Crystal record: SiNbCN (P4/mmm)

SiNbCN was modelled from TiNbCN (P4/mmm; itself made from TiNbN2 by substitution) by replacing Ti by Si.

Method
The geometry is from PBE (Quantum ESPRESSO, 45 Ry cutoff) under symmetry constraints. Values from the machine-learned potential MACE-MPA-0 follow a separate relaxation.

Computing times, on virtual CPUs of a shared server
Method | k-points | One run
PBE (Quantum ESPRESSO) | 14×14×10 | 97 s on 2 CPUs
MACE-MPA-0 | n/a | under 1 s on 1 CPU
One run is the wall time to compute the 4-atom cell from scratch, at fixed geometry with those k-points, plus any analysis of its bands, orbitals and charges, which differs between methods.

A machine-learned potential finds that this structure, once disturbed, distorts and gains at least 233 meV per atom. The formation energy's elemental references include diamond-cubic C. The plasma energy is the unscreened one, from the bands' slopes on the Fermi surface, which was sampled on a fine grid of its own, and not on the k-mesh. It is not the plasmon's energy, which is shifted by transitions between bands. Among metals that have been measured, Drude fits to optical data mostly come within 10% of such values for simple and noble metals. They are up to about 40% lower for transition metals and their compounds, and lower still for strongly correlated ones. The mean over directions is a root mean square. The product ρλ of resistivity and mean free path follows from the Fermi surface alone, which was sampled on a fine grid of its own, and not on the k-mesh. It assumes one mean free path λ for all electrons, and gives neither ρ nor λ by itself. The smaller it is, the less resistivity a thin film's or wire's surfaces add. As a guide to real films it is rough: among metals that have been measured, fits to resistivity against thickness match it for some, and are larger for most, at times tenfold. The mean over directions is a harmonic one.

Properties
Property | PBE | MACE-MPA-0
Formation energy (eV/atom) | 0.051 | −0.041
Volume per atom (Å³) | 10.55 | 10.66
Drude plasma energy (mean over directions), in eV | 8.04 | n/a
Resistivity times mean free path, ρλ (mean over directions), in 10⁻¹⁶ Ω m² | 5.88 | n/a

It has no band gap in PBE.

Stability
At 0 K, MACE-MPA-0 finds it unstable, with imaginary vibration at the zone centre (down to 430i cm⁻¹). In PBE it is unstable against its elements.

Structure
The crystal is tetragonal (P4/mmm). Its primitive cell in extended XYZ format, in Å:
4
Lattice="3.111 0 0 0 3.111 0 0 0 4.3601" pbc="T T T"
C 0 0 2.18
N 1.555 1.555 0
Si 0 0 0
Nb 1.555 1.555 2.18